Crystal record: Ag2CrGaO4 (C2/m)

The starting structure is a calculated one from the Open Quantum Materials Database.

VASP relaxed the cell in PBEsol, with PBE PAW potentials (O, Cr_pv, Ga_d, Ag), a 520 eV cutoff, Gaussian smearing of 0.1 eV. That geometry also served for the hybrid HSE06 (VASP). A copy was also relaxed with the machine-learned potential MACE-MPA-0.

Computing times, on virtual CPUs of a shared Intel Xeon server
Method | k-points | One run
PBEsol (VASP) | 11×6×3 | not given
r2SCAN (VASP) | 11×6×3 | not given
r2SCAN0 (VASP) | 6×3×2 | not given
HSE06 (VASP) | 6×4×2 | not given
MACE-MPA-0 | n/a | under 1 s on 1 CPU
PBEsol+DMFT (w2dynamics) | 14×14×4 | 9.1 min on 8 CPUs
One run is the wall time to compute the 16-atom cell from scratch, at fixed geometry with those k-points, plus any analysis of its bands, orbitals and charges, which differs between methods. Semilocal runs correct the energies, forces and stresses of r2SCAN0 (VASP) for a coarse k-mesh, and a single run's time leaves them out. DMFT's k-points and times are for primitive cells, which can have fewer atoms, and one run covers its bands and all the iterations of its loop.

The relaxed crystal lies within 0.1 Å of the higher symmetry P-3m1. In a test of crystals so near a higher symmetry, about one in twenty had stopped over 1 meV per atom short of its minimum. Bulk Ag2CrGaO4 was computed with one antiparallel order, which can lower its symmetry. At its relaxed geometry under PBEsol, the parallel order ends about 40 meV per magnetic atom higher, and no other order was tried.

Band gap (eV): PBEsol gives 0.51, HSE06 gives 2.50
Formation energy (eV/atom): PBEsol gives −1.355
Volume per atom (Å³): PBEsol gives 11.75, MACE-MPA-0 gives 12.63
Bulk modulus (GPa): MACE-MPA-0 gives 143

In PBEsol the gap is indirect; the valence edge is mainly Cr d. r2SCAN0 typically makes a semiconductor's gap 0.7 eV too wide. The hybrid r2SCAN0 in the program VASP disagrees on the band gap, giving 3.55 eV. Dynamical mean-field theory (PBEsol+DMFT in w2dynamics; U = 5.7 eV and J = 0.7 eV on Cr d; a static U of 8 eV on O p) describes the paramagnet at 600 K. Such results depend on U and J, and a gap is typically 0.6 eV off. The paramagnet is an insulator, whose states are 13% Cr d just below the gap and 26% just above. It has a gap of about 1.6 eV and unscreened d moments of up to 2.9 μB.

At 0 K, MACE-MPA-0 finds no imaginary vibration in a supercell of 64 atoms.

The crystal is monoclinic (C2/m). Its 16-atom cell in POSCAR format:
Ag2CrGaO4
1.0
2.9805 0 0
0 5.1016 -0.0187
0 -0.0443 12.3691
O Cr Ga Ag
8 2 2 4
Direct
0 0.335 0.0823
0.5 0.165 0.9177
0 0.3348 0.4191
0.5 0.1652 0.5809
0.5 0.835 0.0823
0 0.665 0.9177
0.5 0.8348 0.4191
0 0.6652 0.5809
0 0 0.5
0.5 0.5 0.5
0 0 0
0.5 0.5 0
0 0.3357 0.2509
0.5 0.1643 0.7491
0.5 0.8357 0.2509
0 0.6643 0.7491